Computed properties of Sr8Cd2In2SnSi3 (Fmm2)

This crystal was derived from Sr2InSi (Amm2) by making a 1 + 1 superlattice of In and Cd (001) planes (on the ordered crystal's own axes), then replacing 25% of the Si by Sn in an ordered pattern.

r2SCAN: meta-GGA DFT (VASP), gave the structure
PBEsol: plane-wave DFT (VASP), relaxed for itself
PET-OMAD-S: machine-learned potential, relaxed for itself

Computing times, on virtual CPUs of a shared Intel Xeon server
Method | k-points | One run
r2SCAN (VASP) | 5×5×5 | 5 min on 16 CPUs
PBEsol (VASP) | 5×5×5 | 3.6 min on 12 CPUs
HSE06 (VASP) | 3×3×3 | 24 min on 16 CPUs
PET-OMAD-S | n/a | under 1 s on 1 CPU
One run is the wall time to compute the 16-atom cell from scratch, at fixed geometry with those k-points, plus any analysis of its bands, orbitals and charges, which differs between methods.

The crystal is orthorhombic (Fmm2). Its primitive cell in POSCAR format:
Sr8Cd2In2SnSi3
1.0
-4.5359 4.8 0
-4.5359 -4.8 0
4.5359 0 12.0814
Sn Si Sr Cd In
1 3 8 2 2
Direct
0.9684 0.9684 0.4367
0.4648 0.4648 0.4296
0.4662 0.9662 0.9324
0.9662 0.4662 0.9324
0.9999 0.9999 0.0007
0.5007 0.5007 0.0007
0.5003 0.0003 0.5007
0.0003 0.5003 0.5007
0.1059 0.61 0.2159
0.61 0.1059 0.2159
0.1123 0.1123 0.7246
0.6077 0.6077 0.7155
0.1589 0.1589 0.2965
0.6376 0.6376 0.2965
0.6489 0.1489 0.7978
0.1489 0.6489 0.7978

Property | Method and value
Formation energy (eV/atom) | r2SCAN gives −0.495, PBEsol gives −0.422, PET-OMAD-S gives −0.428
Volume per atom (Å³) | r2SCAN gives 32.88, PBEsol gives 31.68, PET-OMAD-S gives 31.50
Bulk modulus (GPa) | PET-OMAD-S gives 32

It has no band gap in r2SCAN.

At 0 K, PET-OMAD-S finds no imaginary vibration in a supercell of 64 atoms. Its r2SCAN energy of mixing from Sr4CdInSi2 and Sr4CdInSn2 in the Pmm2 structure is +6 meV/atom.